Relaxed structures: BiScSeTe2

In BiScSeTe2, every Bi atom was replaced by Ga, As or In. Each began in the structure of BiScSeTe2, and the atoms and the lattice relaxed within its symmetry.

BiScSeTe2 (R-3m), relaxed in rVV10 (our DFT code):
{"group": "R-3m", "cell": {"a": 4.219, "c": 61.108}, "sites": [["Bi", "6c", 0, 0, 0.0552], ["Sc", "6c", 0, 0, 0.4484], ["Se", "6c", 0, 0, 0.2448], ["Te", "6c", 0, 0, 0.1402], ["Te", "6c", 0, 0, 0.3585]]}

BiScSeTe2 (R-3m), relaxed in optPBE-vdW (VASP):
{"group": "R-3m", "cell": {"a": 4.208, "c": 62.412}, "sites": [["Bi", "6c", 0, 0, 0.0561], ["Sc", "6c", 0, 0, 0.448], ["Se", "6c", 0, 0, 0.2448], ["Te", "6c", 0, 0, 0.1393], ["Te", "6c", 0, 0, 0.36]]}

GaScSeTe2 (R-3m), unstable to distortion according to a learned potential, relaxed in rVV10 (our DFT code):
{"group": "R-3m", "cell": {"a": 4.037, "c": 59.051}, "sites": [["Ga", "6c", 0, 0, 0.0499], ["Sc", "6c", 0, 0, 0.4439], ["Se", "6c", 0, 0, 0.2491], ["Te", "6c", 0, 0, 0.1401], ["Te", "6c", 0, 0, 0.3593]]}

GaScSeTe2 (R-3m), unstable to distortion according to a learned potential, relaxed in optPBE-vdW (VASP):
{"group": "R-3m", "cell": {"a": 4.017, "c": 60.215}, "sites": [["Ga", "6c", 0, 0, 0.0508], ["Sc", "6c", 0, 0, 0.4434], ["Se", "6c", 0, 0, 0.2501], ["Te", "6c", 0, 0, 0.1386], ["Te", "6c", 0, 0, 0.3607]]}

AsScSeTe2 (R-3m), relaxed in rVV10 (our DFT code):
{"group": "R-3m", "cell": {"a": 4.06, "c": 59.414}, "sites": [["As", "6c", 0, 0, 0.0533], ["Sc", "6c", 0, 0, 0.4453], ["Se", "6c", 0, 0, 0.2492], ["Te", "6c", 0, 0, 0.1395], ["Te", "6c", 0, 0, 0.36]]}

AsScSeTe2 (R-3m), relaxed in optPBE-vdW (VASP):
{"group": "R-3m", "cell": {"a": 4.046, "c": 60.569}, "sites": [["As", "6c", 0, 0, 0.0543], ["Sc", "6c", 0, 0, 0.445], ["Se", "6c", 0, 0, 0.2491], ["Te", "6c", 0, 0, 0.1387], ["Te", "6c", 0, 0, 0.3614]]}

InScSeTe2 (R-3m), unstable to distortion according to a learned potential, relaxed in rVV10 (our DFT code):
{"group": "R-3m", "cell": {"a": 4.155, "c": 59.783}, "sites": [["In", "6c", 0, 0, 0.0532], ["Sc", "6c", 0, 0, 0.4468], ["Se", "6c", 0, 0, 0.2477], ["Te", "6c", 0, 0, 0.1398], ["Te", "6c", 0, 0, 0.3599]]}

InScSeTe2 (R-3m), unstable to distortion according to a learned potential, relaxed in optPBE-vdW (VASP):
{"group": "R-3m", "cell": {"a": 4.149, "c": 61.036}, "sites": [["In", "6c", 0, 0, 0.0541], ["Sc", "6c", 0, 0, 0.4465], ["Se", "6c", 0, 0, 0.2477], ["Te", "6c", 0, 0, 0.1388], ["Te", "6c", 0, 0, 0.3615]]}

InScSeTe2 (R-3m), held on the lattice of BiScSeTe2, relaxed in r2SCAN+rVV10 (our DFT code) (doubtful: two programs disagree under rVV10):
{"group": "R-3m", "cell": {"a": 4.155, "c": 61.291}, "sites": [["In", "6c", 0, 0, 0.0548], ["Sc", "6c", 0, 0, 0.4462], ["Se", "6c", 0, 0, 0.2481], ["Te", "6c", 0, 0, 0.1378], ["Te", "6c", 0, 0, 0.3634]]}

InScSeTe2 (R-3m), held on the lattice of BiScSeTe2, relaxed in rVV10 (our DFT code) (doubtful: two programs disagree under rVV10):
{"group": "R-3m", "cell": {"a": 4.219, "c": 61.097}, "sites": [["In", "6c", 0, 0, 0.0539], ["Sc", "6c", 0, 0, 0.4466], ["Se", "6c", 0, 0, 0.2475], ["Te", "6c", 0, 0, 0.1385], ["Te", "6c", 0, 0, 0.3615]]}

InScSeTe2 (R-3m), held on the lattice of BiScSeTe2, relaxed in optPBE-vdW (VASP):
{"group": "R-3m", "cell": {"a": 4.208, "c": 62.397}, "sites": [["In", "6c", 0, 0, 0.0549], ["Sc", "6c", 0, 0, 0.4461], ["Se", "6c", 0, 0, 0.2474], ["Te", "6c", 0, 0, 0.1375], ["Te", "6c", 0, 0, 0.3633]]}
